Relaxed structures: Pt3NiGeSi3

One point defect at a time was put into Pt3NiGeSi3: Si-on-Ge antisite; H interstitial. The perfect cell has 32 atoms. Its lattice was held, and the atoms relaxed.

A neutral Si-on-Ge antisite in Pt3NiGeSi3 (Pm), 32-atom cell, relaxed in PBE:
32
Lattice="-5.519 0 5.9765 5.5777 0 6.0329 5.5483 7.1928 0.0282" pbc="T T T"
Pt 2.763 5.392 1.834
Pt 2.796 1.798 1.908
Si 1.068 0.01 2.554
Si 1.068 3.587 2.554
Ge -1.087 1.798 3.593
Si 4.509 1.798 3.558
Ge 4.461 5.407 3.608
Ni 2.802 0.046 4.21
Ni 2.802 3.55 4.21
Ni 2.736 7.189 4.223
Pt 5.592 3.542 4.85
Pt 0.12 3.6 4.87
Pt 5.669 7.189 4.898
Si 1.848 5.39 5.442
Si 1.853 1.798 5.468
Si 7.397 5.399 5.47
Si -1.791 0.003 6.397
Si 3.76 0.007 6.442
Si -1.791 3.594 6.397
Si 3.76 3.59 6.442
Pt 0.065 5.421 7.148
Pt 0.045 1.798 7.182
Pt 5.629 1.798 7.193
Pt 5.613 5.368 7.176
Pt 2.793 5.398 7.839
Pt 2.789 1.798 7.853
Si 1.069 3.604 8.545
Si 6.617 7.185 8.573
Ge 4.49 5.382 9.613
Ni 2.765 3.6 10.228
Pt 0.073 0.055 10.827
Si 1.882 1.798 11.468

A neutral H interstitial in Pt3NiGeSi3 (Pm), 32-atom cell, relaxed in PBE:
33
Lattice="-5.519 0 5.9765 5.5777 0 6.0329 5.5483 7.1928 0.0282" pbc="T T T"
Pt 2.866 1.975 1.726
Pt 2.799 5.425 1.843
Si 1.093 3.571 2.53
Si 6.547 7.069 2.574
H 2.334 0.972 3.139
Ge -1.035 1.761 3.581
Ge 4.54 1.791 3.585
Ge 4.484 5.347 3.62
Ni 2.844 3.587 4.226
Ni 2.8 7.176 4.206
Ni 8.326 7.104 4.294
Pt 0.189 3.54 4.835
Pt 5.699 3.559 4.905
Pt 5.664 7.135 4.899
Si 1.9 5.37 5.442
Si 1.917 1.76 5.47
Si 7.429 5.333 5.499
Si -1.734 3.68 6.304
Si -1.768 0.01 6.407
Si 3.807 3.593 6.433
Si 9.357 7.192 6.467
Pt 0.079 5.288 7.12
Pt 0.129 1.709 7.156
Pt 5.683 1.705 7.192
Pt 5.641 5.333 7.188
Pt 2.848 1.814 7.844
Pt 2.798 5.404 7.836
Si 1.116 3.551 8.538
Si 6.674 7.148 8.577
Ge 4.533 5.351 9.589
Ni 2.831 3.585 10.174
Pt 5.705 7.146 10.879
Si 1.911 1.772 11.415
